InSb3Se2Te4 (R3m)

This crystal was built from BiSb3Se2Te4 (R3m; itself made from BiSb3Te6 by substitution) by replacing Bi by Sc, then replacing Sc by In.

Method
We optimised the atoms and lattice with plane-wave PBE+D3(BJ) in VASP, keeping the symmetry. For comparison we relaxed it with the machine-learned potential SevenNet-0+D3(BJ).

Computing times, on virtual CPUs of a shared server
Method | k-points | One run
PBE+D3(BJ) (VASP) | 8×8×8 | 3.3 min on 12 CPUs
SevenNet-0+D3(BJ) | n/a | under 1 s on 1 CPU
One run is the wall time to compute the 10-atom cell from scratch, at fixed geometry with those k-points, plus any analysis of its bands, orbitals and charges, which differs between methods.

Structure
The crystal is trigonal (R3m). Its primitive cell in fractional coordinates:
a, b, c = 4.191, 4.191, 19.359 Å; α, β, γ = 96.21°, 96.21°, 60°
Se 0.8926 0.8926 0.6779
Se 0.1096 0.1096 0.3287
Sb 0.2985 0.2985 0.8956
Sb 0.7014 0.7014 0.1042
Sb 0.2004 0.2004 0.6012
Te 0.3982 0.3982 0.1947
Te 0.6014 0.6014 0.8043
Te 0.9998 0.9998 0.9993
Te 0.4994 0.4994 0.4984
In 0.7986 0.7986 0.3957

In has 3 Se at 2.74 and 3 Te at 3.12 Å.

Stability
At 0 K, SevenNet-0+D3(BJ) finds no imaginary vibration in a supercell of 40 atoms.

Properties
Property | Method and value
Formation energy (eV/atom) | PBE+D3(BJ) gives −0.210, SevenNet-0+D3(BJ) gives −0.253
Volume per atom (Å³) | PBE+D3(BJ) gives 29.21, SevenNet-0+D3(BJ) gives 29.23
Bulk modulus (GPa) | SevenNet-0+D3(BJ) gives 43

It has no band gap in PBE+D3(BJ).